Relaxed structures: GaN

In GaN, a fraction x of the N atoms was replaced by P. Every composition used one cell of 8 atoms with 4 of these sites, and the atoms and the lattice relaxed.

Ga2PN (P-4m2), relaxed in PBE (VASP):
{"group": "P-4m2", "cell": {"a": 3.567, "c": 5.02}, "sites": [["Ga", "2g", 0, 0.5, 0.2085], ["N", "1a", 0, 0, 0], ["P", "1c", 0.5, 0.5, 0.5]]}

Ga4P3N (P-43m), relaxed in PBE (VASP):
{"group": "P-43m", "cell": {"a": 5.27}, "sites": [["Ga", "4e", 0.2718, 0.2718, 0.2718], ["N", "1b", 0.5, 0.5, 0.5], ["P", "3d", 0, 0, 0.5]]}
